Relaxed structures: MgZn2O3

Hydrostatic pressure was applied to MgZn2O3. The atoms and the lattice relaxed at each pressure.

MgZn2O3 (I-4m2), relaxed in rSCAN (VASP):
{"group": "I-4m2", "cell": {"a": 3.228, "c": 13.57}, "sites": [["Mg", "2b", 0, 0, 0.5], ["O", "2c", 0, 0.5, 0.25], ["O", "4f", 0, 0.5, 0.5817], ["Zn", "4e", 0, 0, 0.1661]]}

MgZn2O3 (I-4m2), at 5 GPa, relaxed in r2SCAN (VASP):
{"group": "I-4m2", "cell": {"a": 3.205, "c": 13.386}, "sites": [["Mg", "2b", 0, 0, 0.5], ["O", "2c", 0, 0.5, 0.25], ["O", "4f", 0, 0.5, 0.5815], ["Zn", "4e", 0, 0, 0.1659]]}

MgZn2O3 (I-4m2), at 5 GPa, relaxed in PBEsol (Quantum ESPRESSO):
{"group": "I-4m2", "cell": {"a": 3.207, "c": 13.316}, "sites": [["Mg", "2b", 0, 0, 0.5], ["O", "2c", 0, 0.5, 0.25], ["O", "4f", 0, 0.5, 0.5823], ["Zn", "4e", 0, 0, 0.1663]]}

MgZn2O3 (I-4m2), at 5 GPa, relaxed in rSCAN (VASP):
{"group": "I-4m2", "cell": {"a": 3.201, "c": 13.363}, "sites": [["Mg", "2b", 0, 0, 0.5], ["O", "2c", 0, 0.5, 0.25], ["O", "4f", 0, 0.5, 0.5815], ["Zn", "4e", 0, 0, 0.1658]]}

MgZn2O3 (I-4m2), at 10 GPa, relaxed in r2SCAN (VASP):
{"group": "I-4m2", "cell": {"a": 3.182, "c": 13.185}, "sites": [["Mg", "2b", 0, 0, 0.5], ["O", "2c", 0, 0.5, 0.25], ["O", "4f", 0, 0.5, 0.5814], ["Zn", "4e", 0, 0, 0.1659]]}

MgZn2O3 (I-4m2), at 10 GPa, relaxed in PBEsol (Quantum ESPRESSO):
{"group": "I-4m2", "cell": {"a": 3.184, "c": 13.107}, "sites": [["Mg", "2b", 0, 0, 0.5], ["O", "2c", 0, 0.5, 0.25], ["O", "4f", 0, 0.5, 0.582], ["Zn", "4e", 0, 0, 0.1661]]}

MgZn2O3 (I-4m2), at 10 GPa, relaxed in rSCAN (VASP):
{"group": "I-4m2", "cell": {"a": 3.177, "c": 13.182}, "sites": [["Mg", "2b", 0, 0, 0.5], ["O", "2c", 0, 0.5, 0.25], ["O", "4f", 0, 0.5, 0.5813], ["Zn", "4e", 0, 0, 0.1657]]}

MgZn2O3 (I-4m2), at 15 GPa, relaxed in r2SCAN (VASP):
{"group": "I-4m2", "cell": {"a": 3.164, "c": 12.995}, "sites": [["Mg", "2b", 0, 0, 0.5], ["O", "2c", 0, 0.5, 0.25], ["O", "4f", 0, 0.5, 0.5813], ["Zn", "4e", 0, 0, 0.1658]]}

MgZn2O3 (I-4m2), at 15 GPa, relaxed in PBEsol (Quantum ESPRESSO):
{"group": "I-4m2", "cell": {"a": 3.176, "c": 12.822}, "sites": [["Mg", "2b", 0, 0, 0.5], ["O", "2c", 0, 0.5, 0.25], ["O", "4f", 0, 0.5, 0.5818], ["Zn", "4e", 0, 0, 0.1659]]}

MgZn2O3 (I-4m2), at 15 GPa, relaxed in rSCAN (VASP):
{"group": "I-4m2", "cell": {"a": 3.158, "c": 13.004}, "sites": [["Mg", "2b", 0, 0, 0.5], ["O", "2c", 0, 0.5, 0.25], ["O", "4f", 0, 0.5, 0.5812], ["Zn", "4e", 0, 0, 0.1658]]}
